Relaxed structures: Fe2Co3Ge

In Fe2Co3Ge, every Ge atom was replaced by Si or Sn. Each began in the structure of Fe2Co3Ge, and the atoms and the lattice relaxed within its symmetry.

Fe2Co3Ge (P-3m1), spin-polarized, relaxed in TM (VASP):
{"group": "P-3m1", "cell": {"a": 3.999, "c": 4.912}, "sites": [["Co", "1a", 0, 0, 0], ["Co", "2d", "1/3", "2/3", 0.671], ["Fe", "2d", "1/3", "2/3", 0.1665], ["Ge", "1b", 0, 0, 0.5]]}

Fe2Co3Ge (P-3m1), spin-polarized, relaxed in HSEsol (our DFT code):
{"group": "P-3m1", "cell": {"a": 4.004, "c": 4.917}, "sites": [["Co", "1a", 0, 0, 0], ["Co", "2d", "1/3", "2/3", 0.6724], ["Fe", "2d", "1/3", "2/3", 0.17], ["Ge", "1b", 0, 0, 0.5]]}

Fe2Co3Si (P-3m1), spin-polarized, relaxed in PBEsol (our DFT code):
{"group": "P-3m1", "cell": {"a": 3.922, "c": 4.846}, "sites": [["Co", "1a", 0, 0, 0], ["Co", "2d", "1/3", "2/3", 0.6589], ["Fe", "2d", "1/3", "2/3", 0.1621], ["Si", "1b", 0, 0, 0.5]]}

Fe2Co3Si (P-3m1), spin-polarized, relaxed in TM (VASP):
{"group": "P-3m1", "cell": {"a": 3.949, "c": 4.85}, "sites": [["Co", "1a", 0, 0, 0], ["Co", "2d", "1/3", "2/3", 0.664], ["Fe", "2d", "1/3", "2/3", 0.1675], ["Si", "1b", 0, 0, 0.5]]}

Fe2Co3Si (P-3m1), spin-polarized, relaxed in HSE06 (our DFT code):
{"group": "P-3m1", "cell": {"a": 4.0, "c": 4.91}, "sites": [["Co", "1a", 0, 0, 0], ["Co", "2d", "1/3", "2/3", 0.6667], ["Fe", "2d", "1/3", "2/3", 0.1721], ["Si", "1b", 0, 0, 0.5]]}

Fe2Co3Si (P-3m1), spin-polarized, relaxed in HSEsol (our DFT code):
{"group": "P-3m1", "cell": {"a": 3.959, "c": 4.86}, "sites": [["Co", "1a", 0, 0, 0], ["Co", "2d", "1/3", "2/3", 0.6671], ["Fe", "2d", "1/3", "2/3", 0.1721], ["Si", "1b", 0, 0, 0.5]]}

Fe2Co3Sn (P-3m1), spin-polarized, relaxed in PBEsol (our DFT code):
{"group": "P-3m1", "cell": {"a": 4.084, "c": 5.099}, "sites": [["Co", "1a", 0, 0, 0], ["Co", "2d", "1/3", "2/3", 0.6912], ["Fe", "2d", "1/3", "2/3", 0.1598], ["Sn", "1b", 0, 0, 0.5]]}

Fe2Co3Sn (P-3m1), spin-polarized, relaxed in TM (VASP):
{"group": "P-3m1", "cell": {"a": 4.111, "c": 5.106}, "sites": [["Co", "1a", 0, 0, 0], ["Co", "2d", "1/3", "2/3", 0.6924], ["Fe", "2d", "1/3", "2/3", 0.1645], ["Sn", "1b", 0, 0, 0.5]]}

Fe2Co3Sn (P-3m1), spin-polarized, relaxed in HSE06 (our DFT code):
{"group": "P-3m1", "cell": {"a": 4.166, "c": 5.158}, "sites": [["Co", "1a", 0, 0, 0], ["Co", "2d", "1/3", "2/3", 0.6882], ["Fe", "2d", "1/3", "2/3", 0.1634], ["Sn", "1b", 0, 0, 0.5]]}

Fe2Co3Sn (P-3m1), spin-polarized, relaxed in HSEsol (our DFT code):
{"group": "P-3m1", "cell": {"a": 4.117, "c": 5.1}, "sites": [["Co", "1a", 0, 0, 0], ["Co", "2d", "1/3", "2/3", 0.6889], ["Fe", "2d", "1/3", "2/3", 0.1636], ["Sn", "1b", 0, 0, 0.5]]}

Fe2Co3Sn (P-3m1), held on the lattice of Fe2Co3Ge, spin-polarized, relaxed in r2SCAN (our DFT code):
{"group": "P-3m1", "cell": {"a": 4.028, "c": 4.953}, "sites": [["Co", "1a", 0, 0, 0], ["Co", "2d", "1/3", "2/3", 0.6893], ["Fe", "2d", "1/3", "2/3", 0.166], ["Sn", "1b", 0, 0, 0.5]]}

Fe2Co3Sn (P-3m1), held on the lattice of Fe2Co3Ge, spin-polarized, relaxed in PBEsol (our DFT code):
{"group": "P-3m1", "cell": {"a": 3.973, "c": 4.904}, "sites": [["Co", "1a", 0, 0, 0], ["Co", "2d", "1/3", "2/3", 0.6851], ["Fe", "2d", "1/3", "2/3", 0.1597], ["Sn", "1b", 0, 0, 0.5]]}

Fe2Co3Sn (P-3m1), held on the lattice of Fe2Co3Ge, spin-polarized, relaxed in TM (VASP):
{"group": "P-3m1", "cell": {"a": 3.999, "c": 4.913}, "sites": [["Co", "1a", 0, 0, 0], ["Co", "2d", "1/3", "2/3", 0.6883], ["Fe", "2d", "1/3", "2/3", 0.165], ["Sn", "1b", 0, 0, 0.5]]}

Fe2Co3Sn (P-3m1), held on the lattice of Fe2Co3Ge, spin-polarized, relaxed in HSE06 (our DFT code):
{"group": "P-3m1", "cell": {"a": 4.048, "c": 4.971}, "sites": [["Co", "1a", 0, 0, 0], ["Co", "2d", "1/3", "2/3", 0.6869], ["Fe", "2d", "1/3", "2/3", 0.1659], ["Sn", "1b", 0, 0, 0.5]]}

Fe2Co3Sn (P-3m1), held on the lattice of Fe2Co3Ge, spin-polarized, relaxed in HSEsol (our DFT code):
{"group": "P-3m1", "cell": {"a": 4.003, "c": 4.917}, "sites": [["Co", "1a", 0, 0, 0], ["Co", "2d", "1/3", "2/3", 0.6875], ["Fe", "2d", "1/3", "2/3", 0.1661], ["Sn", "1b", 0, 0, 0.5]]}
